Monoclinic NiGe2F6 from first principles

This crystal was built from CrGe2F6 (P-1) by replacing Cr by Ni.

rev-vdW-DF2: plane-wave DFT (VASP), gave the structure
G0W0@HSE06: many-body GW (VASP), at the rev-vdW-DF2 geometry
LDA+U: local-orbital DFT (SIESTA; U = 3 eV on Cr 3d, U = 5 eV on Ni 3d), at the rev-vdW-DF2 geometry
r2SCAN+rVV10: meta-GGA DFT (VASP), at the rev-vdW-DF2 geometry

Computing times, on virtual CPUs of a shared Intel Xeon server
Method | k-points | One run
rev-vdW-DF2 (VASP) | 4×5×5 | not given
LDA+U (SIESTA) | 4×5×5 | 43 s on 4 CPUs
r2SCAN+rVV10 (VASP) | 4×5×5 | not given
MS1 (VASP) | 4×5×5 | not given
revPBE0 (VASP) | 2×3×3 | not given
HSE06 (VASP) | 2×3×3 | not given
G0W0@HSE06 (VASP) | 2×2×2 | not given
evGW0@r2SCAN (VASP) | 2×2×2 | not given
PBEsol+DMFT (w2dynamics) | 8×8×6 | not given
One run is the wall time to compute the 9-atom cell from scratch, at fixed geometry with those k-points, plus any analysis of its bands, orbitals and charges, which differs between methods. DMFT's k-points and times are for primitive cells, which can have fewer atoms, and one run covers its bands and all the iterations of its loop.

The G0W0@HSE06 gap is rough, as its basis and k-mesh aren't fully converged. The spins were started parallel, and another order may lie lower.

The crystal is monoclinic, C2/m (No. 12), with a = 8.217 Å, b = 5.531 Å, c = 6.030 Å, β = 93.6°. Its sites are F 8j (0.024, 0.255, 0.240), 4i (0.759, 0, 0.033); Ni 2a (0, 0, 0); Ge 4i (0.319, 0, 0.679). Ni has 6 F at 2.00 to 2.02 Å; Ge has 3 F at 1.89 to 1.91 Å.

Property | Method and value
Band gap (eV) | rev-vdW-DF2 gives 1.59, G0W0@HSE06 gives 7.07, LDA+U gives 3.28, r2SCAN+rVV10 gives 3.04
Formation energy (eV/atom) | rev-vdW-DF2 gives −2.024
Spin moment per atom (μB) | rev-vdW-DF2 gives 0.22, LDA+U gives 0.22, r2SCAN+rVV10 gives 0.22
Volume per atom (Å³) | rev-vdW-DF2 gives 15.19
Harmonic-mean hole mass (m_e) | LDA+U gives 1.56

In rev-vdW-DF2 the valence edge is mainly Ni d; the conduction edge is mainly Ni d. The self-consistent evGW0@r2SCAN in the program VASP gives a band gap of 7.05 eV. The Bethe-Salpeter method evGW0+BSE in the program VASP has no result, as its attraction between an electron and a hole came out nearly as large as the gap, or larger. Dynamical mean-field theory (PBEsol+DMFT in w2dynamics; U = 8.9 eV and J = 0.93 eV on Ni d; a static U of 12 eV on F p) describes the paramagnet at 600 K. Such results depend on U and J, and a gap is typically 0.6 eV off. The paramagnet is an insulator, whose states are 4% Ni d just below the gap and 1% just above. It has a gap of about 4.8 eV and unscreened d moments of up to 1.9 μB.